Relaxed structures: PdZn

One point defect at a time was put into PdZn: Zn-on-Pd antisite; H interstitial. The perfect cell has 32 atoms. Its lattice was held, and the atoms relaxed.

A neutral Zn-on-Pd antisite in PdZn (P4/mmm), 32-atom cell, relaxed in PBEsol (GPAW):
{"group": "I4/mmm", "cell": {"a": 8.103, "c": 13.357}, "sites": [["Pd", "2b", 0, 0, 0.5], ["Pd", "4c", 0, 0.5, 0], ["Pd", "4d", 0, 0.5, 0.25], ["Pd", "4e", 0, 0, 0.252], ["Pd", "8f", 0.25, 0.25, 0.25], ["Pd", "8h", 0.2429, 0.2429, 0], ["Zn", "2a", 0, 0, 0], ["Zn", "16n", 0, 0.2502, 0.3766], ["Zn", "16n", 0, 0.2517, 0.1278]]}

A neutral H interstitial in PdZn (P4/mmm), 32-atom cell, relaxed in PBEsol (GPAW):
{"group": "Fmm2", "cell": {"a": 11.46, "b": 13.357, "c": 11.46}, "sites": [["H", "4a", 0, 0, 0.7694], ["Pd", "8d", 0.1238, 0, 0.6334], ["Pd", "8d", 0.1241, 0, 0.8812], ["Pd", "8d", 0.125, 0, 0.1323], ["Pd", "8d", 0.1251, 0, 0.3824], ["Pd", "16e", 0.1262, 0.2486, 0.3834], ["Pd", "16e", 0.1263, 0.2484, 0.1309], ["Zn", "8c", 0, 0.1251, 0.2574], ["Zn", "8c", 0, 0.1253, 0.5074], ["Zn", "8c", 0, 0.1254, 0.0074], ["Zn", "8c", 0, 0.1377, 0.7562], ["Zn", "16e", 0.2498, 0.1235, 0.5073], ["Zn", "16e", 0.25, 0.1254, 0.7571]]}
